Relaxed structures: NbNiCuAl

One point defect at a time was put into NbNiCuAl: Ni vacancy; Nb vacancy; Al-on-Nb antisite. The perfect cell has 32 atoms. Its lattice was held, and the atoms relaxed.

NbNiCuAl (F-43m), relaxed in PBEsol:
{"group": "F-43m", "cell": {"a": 5.98}, "sites": [["Al", "4b", 0, 0, 0.5], ["Cu", "4c", 0.25, 0.25, 0.25], ["Nb", "4a", 0, 0, 0], ["Ni", "4d", 0.25, 0.25, 0.75]]}

NbNiCuAl (F-43m), relaxed in r2SCAN+rVV10:
{"group": "F-43m", "cell": {"a": 5.989}, "sites": [["Al", "4b", 0, 0, 0.5], ["Cu", "4c", 0.25, 0.25, 0.25], ["Nb", "4a", 0, 0, 0], ["Ni", "4d", 0.25, 0.25, 0.75]]}

A neutral Ni vacancy in NbNiCuAl (F-43m), 32-atom cell, relaxed in r2SCAN:
{"group": "F-43m", "cell": {"a": 12.007}, "sites": [["Al", "16e", 0.1231, 0.1231, 0.3769], ["Al", "16e", 0.125, 0.125, 0.875], ["Cu", "4a", 0, 0, 0], ["Cu", "4b", 0, 0, 0.5], ["Cu", "24g", 0.0026, 0.25, 0.25], ["Nb", "16e", 0.1242, 0.1242, 0.1242], ["Nb", "16e", 0.1318, 0.1318, 0.6318], ["Ni", "4c", 0.25, 0.25, 0.25], ["Ni", "24f", 0, 0, 0.2519]]}

A neutral Ni vacancy in NbNiCuAl (F-43m), 32-atom cell, relaxed in PBEsol:
{"group": "F-43m", "cell": {"a": 11.96}, "sites": [["Al", "16e", 0.123, 0.123, 0.377], ["Al", "16e", 0.1254, 0.1254, 0.8746], ["Cu", "4a", 0, 0, 0], ["Cu", "4b", 0, 0, 0.5], ["Cu", "24g", 0.0041, 0.25, 0.25], ["Nb", "16e", 0.1236, 0.1236, 0.1236], ["Nb", "16e", 0.1324, 0.1324, 0.6324], ["Ni", "4c", 0.25, 0.25, 0.25], ["Ni", "24f", 0, 0, 0.2525]]}

A neutral Ni vacancy in NbNiCuAl (F-43m), 32-atom cell, relaxed in r2SCAN+rVV10:
{"group": "F-43m", "cell": {"a": 11.977}, "sites": [["Al", "16e", 0.123, 0.123, 0.377], ["Al", "16e", 0.125, 0.125, 0.875], ["Cu", "4a", 0, 0, 0], ["Cu", "4b", 0, 0, 0.5], ["Cu", "24g", 0.0033, 0.25, 0.25], ["Nb", "16e", 0.124, 0.124, 0.124], ["Nb", "16e", 0.1323, 0.1323, 0.6323], ["Ni", "4c", 0.25, 0.25, 0.25], ["Ni", "24f", 0, 0, 0.2523]]}

A neutral Nb vacancy in NbNiCuAl (F-43m), 32-atom cell, relaxed in r2SCAN:
{"group": "F-43m", "cell": {"a": 12.007}, "sites": [["Al", "4c", 0.25, 0.25, 0.25], ["Al", "4d", 0.25, 0.25, 0.75], ["Al", "24f", 0, 0, 0.2533], ["Cu", "16e", 0.0788, 0.0788, 0.9212], ["Cu", "16e", 0.1315, 0.1315, 0.3685], ["Nb", "4b", 0, 0, 0.5], ["Nb", "24g", 0.0129, 0.25, 0.75], ["Ni", "16e", 0.1238, 0.1238, 0.6238], ["Ni", "16e", 0.1305, 0.1305, 0.1305]]}

A neutral Nb vacancy in NbNiCuAl (F-43m), 32-atom cell, relaxed in PBEsol:
{"group": "F-43m", "cell": {"a": 11.96}, "sites": [["Al", "4c", 0.25, 0.25, 0.25], ["Al", "4d", 0.25, 0.25, 0.75], ["Al", "24f", 0, 0, 0.2534], ["Cu", "16e", 0.079, 0.079, 0.921], ["Cu", "16e", 0.1316, 0.1316, 0.3684], ["Nb", "4b", 0, 0, 0.5], ["Nb", "24g", 0.0131, 0.25, 0.75], ["Ni", "16e", 0.1235, 0.1235, 0.6235], ["Ni", "16e", 0.1306, 0.1306, 0.1306]]}

A neutral Nb vacancy in NbNiCuAl (F-43m), 32-atom cell, relaxed in r2SCAN+rVV10:
{"group": "F-43m", "cell": {"a": 11.977}, "sites": [["Al", "4c", 0.25, 0.25, 0.25], ["Al", "4d", 0.25, 0.25, 0.75], ["Al", "24f", 0, 0, 0.2532], ["Cu", "16e", 0.0788, 0.0788, 0.9212], ["Cu", "16e", 0.1315, 0.1315, 0.3685], ["Nb", "4b", 0, 0, 0.5], ["Nb", "24g", 0.013, 0.25, 0.75], ["Ni", "16e", 0.1237, 0.1237, 0.6237], ["Ni", "16e", 0.1305, 0.1305, 0.1305]]}

A neutral Al-on-Nb antisite in NbNiCuAl (F-43m), 32-atom cell, relaxed in r2SCAN:
{"group": "F-43m", "cell": {"a": 12.007}, "sites": [["Al", "4a", 0, 0, 0], ["Al", "4c", 0.25, 0.25, 0.25], ["Al", "4d", 0.25, 0.25, 0.75], ["Al", "24f", 0, 0, 0.2502], ["Cu", "16e", 0.1151, 0.1151, 0.8849], ["Cu", "16e", 0.1281, 0.1281, 0.3719], ["Nb", "4b", 0, 0, 0.5], ["Nb", "24g", 0.0057, 0.25, 0.75], ["Ni", "16e", 0.1247, 0.1247, 0.1247], ["Ni", "16e", 0.1249, 0.1249, 0.6249]]}

A neutral Al-on-Nb antisite in NbNiCuAl (F-43m), 32-atom cell, relaxed in PBEsol:
{"group": "F-43m", "cell": {"a": 11.96}, "sites": [["Al", "4a", 0, 0, 0], ["Al", "4c", 0.25, 0.25, 0.25], ["Al", "4d", 0.25, 0.25, 0.75], ["Al", "24f", 0, 0, 0.2508], ["Cu", "16e", 0.1152, 0.1152, 0.8848], ["Cu", "16e", 0.1283, 0.1283, 0.3717], ["Nb", "4b", 0, 0, 0.5], ["Nb", "24g", 0.0058, 0.25, 0.75], ["Ni", "16e", 0.1249, 0.1249, 0.1249], ["Ni", "16e", 0.1249, 0.1249, 0.6249]]}

A neutral Al-on-Nb antisite in NbNiCuAl (F-43m), 32-atom cell, relaxed in r2SCAN+rVV10:
{"group": "F-43m", "cell": {"a": 11.977}, "sites": [["Al", "4a", 0, 0, 0], ["Al", "4c", 0.25, 0.25, 0.25], ["Al", "4d", 0.25, 0.25, 0.75], ["Al", "24f", 0, 0, 0.2502], ["Cu", "16e", 0.1152, 0.1152, 0.8848], ["Cu", "16e", 0.1281, 0.1281, 0.3719], ["Nb", "4b", 0, 0, 0.5], ["Nb", "24g", 0.0057, 0.25, 0.75], ["Ni", "16e", 0.1246, 0.1246, 0.1246], ["Ni", "16e", 0.1249, 0.1249, 0.6249]]}
